ZrZnAg2 (I-4m2)

This crystal was modelled from ZrAuAg2 (I-4m2) by replacing Au by Zn.

Method
r2SCAN: meta-GGA DFT (our DFT code), gave the structure
PBEsol: plane-wave DFT (our DFT code), relaxed for itself

Computing times, on virtual CPUs of a shared AMD EPYC server
Method | k-points | One run
r2SCAN (our DFT code) | 12×12×12 | 71 s on 1 CPU
PBEsol (our DFT code) | 12×12×12 | 49 s on 1 CPU
r2SCAN+SOC (our DFT code) | 12×12×12 | 73 s on 1 CPU
r2SCAN-L (VASP) | 12×12×12 | not given
HSE06 (our DFT code) | 10×10×10 | 39 s on 8 CPUs
HSE12s (our DFT code) | 10×10×10 | 49 s on 8 CPUs
One run is the wall time to compute the 4-atom cell from scratch, at fixed geometry with those k-points, plus any analysis of its bands, orbitals and charges, which differs between methods.

To within 0.02 Å, the relaxed crystal has the higher symmetry F-43m. In a test of crystals so near a higher symmetry, about one in twenty had stopped over 1 meV per atom short of its minimum. The plasma energy is the unscreened one, from the bands' slopes on the Fermi surface, which was sampled on a fine grid of its own, and not on the k-mesh. It is not the plasmon's energy, which is shifted by transitions between bands. Among metals that have been measured, Drude fits to optical data mostly come within 10% of such values for simple and noble metals. They are up to about 40% lower for transition metals and their compounds, and lower still for strongly correlated ones. The mean over directions is a root mean square. The product ρλ of resistivity and mean free path follows from the Fermi surface alone, which was sampled on a fine grid of its own, and not on the k-mesh. It assumes one mean free path λ for all electrons, and gives neither ρ nor λ by itself. The smaller it is, the less resistivity a thin film's or wire's surfaces add. As a guide to real films it is rough: among metals that have been measured, fits to resistivity against thickness match it for some, and are larger for most, at times tenfold. The mean over directions is a harmonic one.

Structure
The crystal is tetragonal (I-4m2). Its primitive cell in extended XYZ format, in Å:
4
Lattice="-2.3119 2.3119 3.2687 2.3119 -2.3119 3.2687 2.3119 2.3119 -3.2687" pbc="T T T"
Zr 0 0 0
Ag 0 0 3.269
Ag 2.312 0 1.634
Zn 0 2.312 1.634

Stability
At 0 K, PBEsol finds an imaginary vibration in a supercell of 256 atoms, which may only come from too few k-points.

Properties
Formation energy (eV/atom): r2SCAN gives −0.094, PBEsol gives −0.140
Volume per atom (Å³): r2SCAN gives 17.47, PBEsol gives 17.01
Drude plasma energy (mean over directions), in eV: r2SCAN gives 3.92, PBEsol gives 3.82
Resistivity times mean free path, ρλ (mean over directions), in 10⁻¹⁶ Ω m²: r2SCAN gives 17.3, PBEsol gives 17.3

It has no band gap in r2SCAN, and the states at the Fermi level are mainly Zr d. It has none in HSE06 or HSE12s either.